Relaxed structures: W3MoS5Se3

In W3MoS5Se3, one Se atom in 6 (site 1 of 3) was replaced by As or Bi. All runs used one cell of 24 atoms, in which the atoms and the lattice relaxed.

W3MoS5Se3 (Cm), relaxed in PBE+D3(BJ) (GPAW):
{"group": "Cm", "cell": {"a": 25.357, "b": 3.199, "c": 5.538, "beta": 102.6}, "sites": [["Mo", "2a", 0.122, 0, 0.7922], ["S", "2a", 0.0587, 0.5, 0.8914], ["S", "2a", 0.0598, 0, 0.3934], ["S", "2a", 0.1847, 0.5, 0.0182], ["S", "2a", 0.4419, 0.5, 0.6088], ["S", "2a", 0.442, 0, 0.1085], ["Se", "2a", 0.191, 0, 0.5247], ["Se", "2a", 0.3096, 0, 0.9773], ["Se", "2a", 0.3098, 0.5, 0.4758], ["W", "2a", 0.1217, 0.5, 0.2842], ["W", "2a", 0.3794, 0, 0.713], ["W", "2a", 0.3795, 0.5, 0.2126]]}

As substituting for Se (site 1 of 3) in W3MoS5Se3 (Cm), 1 in 6, relaxed in PBE+D3(BJ) (GPAW):
24
Lattice="-1.1533 -3.2092 5.4326 1.1534 -3.2096 -5.4328 12.4934 -1.6048 -0.1819" pbc="T T T"
Mo 10.356 -4.815 -4.437
S 2.148 -3.209 -3.331
As 8.277 -4.814 -2.978
Se 5.337 -3.215 -2.65
S 11.455 -4.814 -2.297
W 9.776 -6.412 -1.685
W 9.775 -3.216 -1.685
W 3.266 -3.207 -1.199
S 1.571 -4.815 -0.612
S 1.568 -1.604 -0.613
S 7.878 -6.422 -0.218
S 7.878 -3.207 -0.218
Se 4.761 -4.814 0.059
Se 4.766 -1.605 0.066
S 10.899 -6.406 0.437
S 10.899 -3.222 0.437
Mo 9.191 -4.814 0.989
W 2.694 -4.814 1.519
W 2.693 -1.605 1.516
S 0.995 -3.21 2.103
Se 7.149 -4.814 2.47
Se 4.184 -3.204 2.783
S 10.293 -4.814 3.123
W 2.114 -3.211 4.234

Bi substituting for Se (site 1 of 3) in W3MoS5Se3 (Cm), 1 in 6, spin-polarized, relaxed in PBE+D3(BJ) (GPAW):
24
Lattice="-1.1484 -3.2001 5.432 1.1479 -3.2002 -5.4321 12.9443 -1.5992 -0.0739" pbc="T T T"
Mo 10.81 -4.8 -4.33
S 2.171 -3.203 -3.324
Bi 8.308 -4.8 -2.971
Se 5.362 -3.188 -2.637
S 11.911 -4.8 -2.188
W 10.24 -6.384 -1.564
W 10.24 -3.216 -1.564
W 3.291 -3.204 -1.19
S 1.588 -4.799 -0.606
S 1.594 -1.599 -0.601
S 8.319 -6.394 -0.109
S 8.319 -3.206 -0.109
Se 4.805 -4.8 0.071
Se 4.795 -1.6 0.053
S 11.37 -6.396 0.541
S 11.37 -3.204 0.541
Mo 9.645 -4.8 1.096
W 2.721 -4.8 1.518
W 2.735 -1.599 1.526
S 1.024 -3.196 2.109
Se 7.588 -4.8 2.568
Se 4.214 -3.211 2.795
S 10.761 -4.8 3.246
W 2.143 -3.195 4.242
